Relaxed structures: LiGaS2

In LiGaS2, every Ga atom was replaced by Al, Sc or In. Each began in the structure of LiGaS2, and the atoms and the lattice relaxed within its symmetry.

LiGaS2 (P3m1), relaxed in PBEsol (VASP) (doubtful):
{"group": "P3m1", "cell": {"a": 3.768, "c": 6.395}, "sites": [["Ga", "1b", "1/3", "2/3", 0.5326], ["Li", "1a", 0, 0, 0.9765], ["S", "1a", 0, 0, 0.3746], ["S", "1b", "1/3", "2/3", 0.868]]}

LiScS2 (P3m1), held on the lattice of LiGaS2, relaxed in PBEsol (VASP) (doubtful):
{"group": "P3m1", "cell": {"a": 3.768, "c": 6.396}, "sites": [["Li", "1a", 0, 0, 0.9819], ["S", "1a", 0, 0, 0.3586], ["S", "1b", "1/3", "2/3", 0.8836], ["Sc", "1b", "1/3", "2/3", 0.5277]]}
